Crystal record: Au3Cl2Br (Immm)

This crystal was modelled from Ag3Cl2Br (Immm; itself made from AgCl by substitution) by replacing Ag by Au.

VASP relaxed the cell in PBE, with PBE PAW potentials (Cl, Br, Au), a 500 eV cutoff, Gaussian smearing of 0.1 eV. A copy was also relaxed with the machine-learned potential PET-OMat-S.

Computing times, on virtual CPUs of a shared server
Method | k-points | One run
PBE (VASP) | 10×10×10 | 4 min on 2 CPUs
SCAN (VASP) | 10×10×10 | 3.2 min on 6 CPUs
PET-OMat-S | n/a | under 1 s on 1 CPU
One run is the wall time to compute the 6-atom cell from scratch, at fixed geometry with those k-points, plus any analysis of its bands, orbitals and charges, which differs between methods.

The cell's proportions changed by 47% as it relaxed. A machine-learned potential finds that this structure, once disturbed, distorts and gains at least 307 meV per atom. The density of states is a broadened average over interpolated bands, and can be 20% or more from the value at the Fermi level itself. The formation energy's elemental references include the Br2 molecule.

The crystal is orthorhombic (Immm). Its primitive cell in JSON:
{"lattice_angstrom": [[-3.8306, 0.0, 0.0], [0.0, 7.6765, 0.0], [1.9153, -3.8382, -5.5212]], "species": ["Cl", "Cl", "Br", "Au", "Au", "Au"], "fractional": [[0.8388, 0.3388, 0.6775], [0.1612, 0.6612, 0.3225], [0.5, 0.0, 0.0], [0.1736, 0.1736, 0.3472], [0.5, 0.5, 0.0], [0.8264, 0.8264, 0.6528]]}

Property | PBE | PET-OMat-S
Formation energy (eV/atom) | 0.144 | 0.041
Volume per atom (Å³) | 27.06 | 27.83
Density of states at E_F (states/eV per atom) | 0.35 | n/a

It has no band gap in PBE, and the states at the Fermi level are mainly Au d and Au s. Local-orbital revPBE in the program SIESTA has no result, as it relaxes the crystal to another structure.

At 0 K, PET-OMat-S finds it unstable, with imaginary vibration at the zone centre (down to 178i cm⁻¹). In PBE it is unstable against its elements.